Relaxed structures: NaF

In NaF, every Na atom was replaced by Li, K or Rb. Each began in the structure of NaF, and the atoms and the lattice relaxed within its symmetry.

NaF (Fm-3m), relaxed in LDA (Quantum ESPRESSO):
{"group": "Fm-3m", "cell": {"a": 4.523}, "sites": [["F", "4b", 0, 0, 0.5], ["Na", "4a", 0, 0, 0]]}

KF (Fm-3m), relaxed in LDA (Quantum ESPRESSO):
{"group": "Fm-3m", "cell": {"a": 5.151}, "sites": [["F", "4b", 0, 0, 0.5], ["K", "4a", 0, 0, 0]]}

RbF (Fm-3m), relaxed in LDA (Quantum ESPRESSO):
{"group": "Fm-3m", "cell": {"a": 5.462}, "sites": [["F", "4b", 0, 0, 0.5], ["Rb", "4a", 0, 0, 0]]}
